Crystal record: NiRh2Ge3 (P-3m1)

This crystal was built from NiAl (Pm-3m) by replacing 66.7% of the Ni by Rh in an ordered pattern, then replacing Al by Ge.

Method
The geometry is from r2SCAN (VASP, 500 eV cutoff) under symmetry constraints. Values from PBEsol (VASP) and the machine-learned potential PET-OMat-S follow a separate relaxation.

Computing times, on virtual CPUs of a shared Intel Xeon server
Method | k-points | One run
r2SCAN (VASP) | 10×10×7 | not given
r2SCAN (GPAW) | 10×10×7 | 4 min on 8 CPUs
PBEsol (VASP) | 10×10×7 | not given
SCAN (VASP) | 10×10×7 | not given
PET-OMat-S | n/a | under 1 s on 1 CPU
One run is the wall time to compute the 6-atom cell from scratch, at fixed geometry with those k-points, plus any analysis of its bands, orbitals and charges, which differs between methods.

A machine-learned potential finds that this structure, once disturbed, distorts and gains at least 113 meV per atom. The properties listed below are for a state with no moment on Ni. The density of states is a broadened average over interpolated bands, and can be 20% or more from the value at the Fermi level itself.

Structure
data_NiRh2Ge3
_symmetry_space_group_name_H-M 'P-3m1'
_symmetry_Int_Tables_number 164
_cell_length_a 4.225
_cell_length_b 4.225
_cell_length_c 5.329
_cell_angle_alpha 90
_cell_angle_beta 90
_cell_angle_gamma 120
loop_
_atom_site_label
_atom_site_fract_x
_atom_site_fract_y
_atom_site_fract_z
Ge1 0 0 0.5
Ge2 0.6667 0.3333 0.1499
Rh1 0.3333 0.6667 0.3413
Ni1 0 0 0

Properties
Method | Formation energy (eV/atom) | Volume per atom (Å³) | Bulk modulus (GPa) | Density of states at E_F (states/eV per atom)
r2SCAN | −0.171 | 13.73 | n/a | 0.49
PBEsol | −0.283 | 13.56 | n/a | 0.53
PET-OMat-S | −0.207 | 14.25 | 131 | n/a

It has no band gap in r2SCAN.

Stability
At 0 K, PET-OMat-S finds it unstable, with imaginary vibration at the zone centre (down to 59i cm⁻¹).